Trigonal Fe6Al2SnSi3 from first principles

Fe6Al2SnSi3 was derived from Fe2GeSi (P-6m2; itself made from FeGe by substitution) by replacing 33.3% of the Ge by Sn in an ordered pattern, then replacing Ge by Al.

We optimised the atoms and lattice with plane-wave PBEsol in GPAW, keeping the symmetry. We then ran r2SCAN+rVV10 (VASP) on the result. For comparison we relaxed it with the machine-learned potential PET-OMat-S.

Computing times, on virtual CPUs of a shared server
Method | k-points | One run
PBEsol (GPAW) | 7×7×4 | 79 s on 8 CPUs
r2SCAN+rVV10 (VASP) | 7×7×4 | not given
PET-OMat-S | n/a | under 1 s on 1 CPU
One run is the wall time to compute the 12-atom cell from scratch, at fixed geometry with those k-points, plus any analysis of its bands, orbitals and charges, which differs between methods.

The density of states is a broadened average over interpolated bands, and can be 20% or more from the value at the Fermi level itself. Bulk Fe6Al2SnSi3 was computed with parallel spins. At its relaxed geometry under PBEsol, one antiparallel start ends within 15 meV per magnetic atom, so the true order is left open.

Property | Method and value
Formation energy (eV/atom) | PBEsol gives −0.302, PET-OMat-S gives −0.239
Spin moment per atom (μB) | PBEsol gives 0.67, r2SCAN+rVV10 gives 0.83
Volume per atom (Å³) | PBEsol gives 13.84, PET-OMat-S gives 14.16
Bulk modulus (GPa) | PET-OMat-S gives 159
Density of states within 0.4 eV of E_F (states/eV per atom) | PBEsol gives 0.65, r2SCAN+rVV10 gives 0.48

It has no band gap in PBEsol, and the states at the Fermi level are mainly Fe d.

At 0 K, PET-OMat-S finds no imaginary vibration in a supercell of 48 atoms.

The crystal is trigonal (P3m1). Its primitive cell in POSCAR format:
Fe6Al2SnSi3
1.0
0 2.4956 -4.3225
0 2.4956 4.3225
7.6962 0 0
Si Fe Sn Al
3 6 1 2
Direct
0.3333 0.6667 0.0026
0.6667 0.3333 0.0026
0.3333 0.6667 0.497
0.4984 0.9967 0.7566
0.4984 0.5016 0.7566
0.0033 0.5016 0.7566
0.4986 0.9972 0.2442
0.4986 0.5014 0.2442
0.0028 0.5014 0.2442
0 0 0.7435
0 0 0.2533
0.6667 0.3333 0.4983